Relaxed structures: BaSe3

In BaSe3, a fraction x of the Ba atoms was replaced by Ca. Every composition used one cell of 8 atoms with 2 of these sites, and the atoms and the lattice relaxed.

BaSe3 (Cmcm), relaxed in PBEsol+D3(BJ) (GPAW):
{"group": "Cmcm", "cell": {"a": 7.924, "b": 10.544, "c": 5.754}, "sites": [["Ba", "4c", 0, 0.1418, 0.75], ["Se", "4c", 0, 0.274, 0.25], ["Se", "8g", 0.2261, 0.1267, 0.25]]}

BaSe3 (Cmcm), relaxed in r2SCAN+rVV10 (VASP):
{"group": "Cmcm", "cell": {"a": 8.333, "b": 10.675, "c": 5.965}, "sites": [["Ba", "4c", 0, 0.1476, 0.75], ["Se", "4c", 0, 0.2745, 0.25], ["Se", "8g", 0.2147, 0.1291, 0.25]]}

BaSe3 (Cmcm), relaxed in TM (VASP):
{"group": "Cmcm", "cell": {"a": 8.308, "b": 10.698, "c": 5.892}, "sites": [["Ba", "4c", 0, 0.1461, 0.75], ["Se", "4c", 0, 0.2765, 0.25], ["Se", "8g", 0.2143, 0.1301, 0.25]]}

BaSe3 (Cmcm), relaxed in HSE12s (our DFT code):
{"group": "Cmcm", "cell": {"a": 8.531, "b": 10.758, "c": 5.991}, "sites": [["Ba", "4c", 0, 0.1506, 0.75], ["Se", "4c", 0, 0.2746, 0.25], ["Se", "8g", 0.2073, 0.1314, 0.25]]}

BaCaSe6 (Amm2), unstable to distortion according to a learned potential, relaxed in PBEsol (our DFT code):
{"group": "Amm2", "cell": {"a": 5.591, "b": 8.071, "c": 10.419}, "sites": [["Ba", "2b", 0.5, 0, 0.1402], ["Ca", "2a", 0, 0, 0.835], ["Se", "2a", 0, 0, 0.2848], ["Se", "2b", 0.5, 0, 0.7241], ["Se", "4d", 0, 0.2215, 0.1344], ["Se", "4e", 0.5, 0.2201, 0.8735]]}

BaCaSe6 (Amm2), unstable to distortion according to a learned potential, relaxed in PBEsol+D3(BJ) (GPAW):
{"group": "Amm2", "cell": {"a": 5.532, "b": 7.968, "c": 9.936}, "sites": [["Ba", "2b", 0.5, 0, 0.142], ["Ca", "2a", 0, 0, 0.8412], ["Se", "2a", 0, 0, 0.2924], ["Se", "2b", 0.5, 0, 0.7143], ["Se", "4d", 0, 0.2223, 0.1318], ["Se", "4e", 0.5, 0.2204, 0.8733]]}

BaCaSe6 (Amm2), unstable to distortion according to a learned potential, relaxed in r2SCAN+rVV10 (VASP):
{"group": "Amm2", "cell": {"a": 5.732, "b": 8.232, "c": 10.252}, "sites": [["Ba", "2b", 0.5, 0, 0.1449], ["Ca", "2a", 0, 0, 0.8345], ["Se", "2a", 0, 0, 0.2881], ["Se", "2b", 0.5, 0, 0.7194], ["Se", "4d", 0, 0.2162, 0.1343], ["Se", "4e", 0.5, 0.2143, 0.8723]]}

BaCaSe6 (Amm2), unstable to distortion according to a learned potential, relaxed in TM (VASP):
{"group": "Amm2", "cell": {"a": 5.656, "b": 8.231, "c": 10.213}, "sites": [["Ba", "2b", 0.5, 0, 0.1441], ["Ca", "2a", 0, 0, 0.8396], ["Se", "2a", 0, 0, 0.2909], ["Se", "2b", 0.5, 0, 0.7142], ["Se", "4d", 0, 0.2156, 0.1353], ["Se", "4e", 0.5, 0.2121, 0.8703]]}

BaCaSe6 (Amm2), unstable to distortion according to a learned potential, relaxed in HSE12s (our DFT code):
{"group": "Amm2", "cell": {"a": 5.727, "b": 8.292, "c": 10.634}, "sites": [["Ba", "2b", 0.5, 0, 0.1439], ["Ca", "2a", 0, 0, 0.8265], ["Se", "2a", 0, 0, 0.2844], ["Se", "2b", 0.5, 0, 0.7255], ["Se", "4d", 0, 0.2136, 0.1387], ["Se", "4e", 0.5, 0.2115, 0.8711]]}

BaCaSe6 (Amm2), unstable to distortion according to a learned potential, relaxed in HSE06 (VASP):
{"group": "Amm2", "cell": {"a": 5.72, "b": 8.286, "c": 10.655}, "sites": [["Ba", "2b", 0.5, 0, 0.1435], ["Ca", "2a", 0, 0, 0.8274], ["Se", "2a", 0, 0, 0.2842], ["Se", "2b", 0.5, 0, 0.7256], ["Se", "4d", 0, 0.2142, 0.1383], ["Se", "4e", 0.5, 0.212, 0.8714]]}

CaSe3 (Cmcm), unstable to distortion according to a learned potential, relaxed in PBEsol (our DFT code):
{"group": "Cmcm", "cell": {"a": 8.087, "b": 9.452, "c": 5.368}, "sites": [["Ca", "4c", 0, 0.1547, 0.75], ["Se", "4c", 0, 0.3008, 0.25], ["Se", "8g", 0.2135, 0.129, 0.25]]}

CaSe3 (Cmcm), unstable to distortion according to a learned potential, relaxed in r2SCAN+rVV10 (VASP):
{"group": "Cmcm", "cell": {"a": 8.179, "b": 9.34, "c": 5.531}, "sites": [["Ca", "4c", 0, 0.1565, 0.75], ["Se", "4c", 0, 0.303, 0.25], ["Se", "8g", 0.2113, 0.1297, 0.25]]}

CaSe3 (Cmcm), unstable to distortion according to a learned potential, relaxed in TM (VASP):
{"group": "Cmcm", "cell": {"a": 8.184, "b": 9.317, "c": 5.439}, "sites": [["Ca", "4c", 0, 0.1543, 0.75], ["Se", "4c", 0, 0.308, 0.25], ["Se", "8g", 0.2092, 0.1317, 0.25]]}

CaSe3 (Cmcm), unstable to distortion according to a learned potential, relaxed in HSE12s (our DFT code):
{"group": "Cmcm", "cell": {"a": 8.247, "b": 9.652, "c": 5.507}, "sites": [["Ca", "4c", 0, 0.1566, 0.75], ["Se", "4c", 0, 0.297, 0.25], ["Se", "8g", 0.2084, 0.132, 0.25]]}

CaSe3 (Cmcm), unstable to distortion according to a learned potential, relaxed in HSE06 (VASP):
{"group": "Cmcm", "cell": {"a": 8.25, "b": 9.692, "c": 5.491}, "sites": [["Ca", "4c", 0, 0.1559, 0.75], ["Se", "4c", 0, 0.2966, 0.25], ["Se", "8g", 0.2087, 0.1318, 0.25]]}
